Trigonal Y3CrCu5 from first principles

The starting structure is that of Y3MnAu5 (R-3), with Mn replaced by Cr, and Au replaced by Cu.

VASP relaxed the atoms and the lattice in PBE, with PBE PAW potentials (Cr_pv, Cu, Y_sv), a 520 eV cutoff, Gaussian smearing of 0.1 eV and 4×4×4 k-points along the computed cell's own vectors. The spins are collinear and spin–orbit coupling is left out, so no moment has an orbital part. An atom's moment is the part within a sphere round it, so the atoms' moments needn't add up to the cell's. In a test, such moments on V to Ni lay typically 0.2 to 0.4 μB from measured ordered moments. In a test, a search of spin orders like the one below ended with antiparallel spins for three in four known antiferromagnets, and with parallel ones for seven in eight ferromagnets.

Computing times, on virtual CPUs of a shared Intel Xeon server
Method | k-points | Work | Runs | Total CPU time
PBE (VASP) | 4×4×4 | 1 cell of 18 atoms, relaxed | 4 | 2.5 h
A total includes any relaxation, mostly from another method's geometry, and further runs for band edges, spin states, other properties or references, whose cells and meshes can differ.

The PBE formation energy is against the pure elements, each relaxed by the same method, and has no fitted corrections. In a test on known compounds, such values lay typically 0.05 eV per atom from measured enthalpies, and over 0.18 in one case of ten. It doesn't show whether the crystal is stable against other compounds.

Property | Method and value
Net spin moment of the 18-atom cell | PBE gives 7.28 μB
Formation energy | PBE gives −0.095 eV/atom
Volume | PBE gives 18.63 Å³ per atom

In PBE the state given has parallel spins, and no gap or one of under 0.1 eV. Its spins started with sizes of 3 μB on Cr. The crystal was first relaxed from a start with parallel spins, and one other pattern of signs was then tried at that geometry. The first state is the one given. The other had antiparallel spins that cancel, and lay within 1 meV per atom of Cr of it, above or below. So small a difference leaves the true order open. The relaxation kept the symmetry of the atoms and their starting spins. Any distortions of under 0.02 Å were then averaged out.

The crystal is trigonal (R-3). Its 18-atom cell in POSCAR format:
Y3CrCu5
1.0
4.0435 2.3345 5.922
-4.0435 2.3345 5.922
0 -4.669 5.922
Cr Cu Y
2 10 6
Direct
0.6487 0.6487 0.6487
0.3513 0.3513 0.3513
0 0 0
0.5 0.5 0.5
0.7907 0.7907 0.7907
0.2093 0.2093 0.2093
0.9631 0.5398 0.3241
0.3241 0.9631 0.5398
0.5398 0.3241 0.9631
0.0369 0.4602 0.6759
0.6759 0.0369 0.4602
0.4602 0.6759 0.0369
0.8807 0.1894 0.6278
0.6278 0.8807 0.1894
0.1894 0.6278 0.8807
0.1193 0.8106 0.3722
0.3722 0.1193 0.8106
0.8106 0.3722 0.1193

Spin moments in μB, in the same order of atoms:
PBE: 3.35 3.35 0.01 0.03 0.02 0.02 0.03 0.03 0.03 0.03 0.03 0.03 −0.03 −0.03 −0.03 −0.03 −0.03 −0.03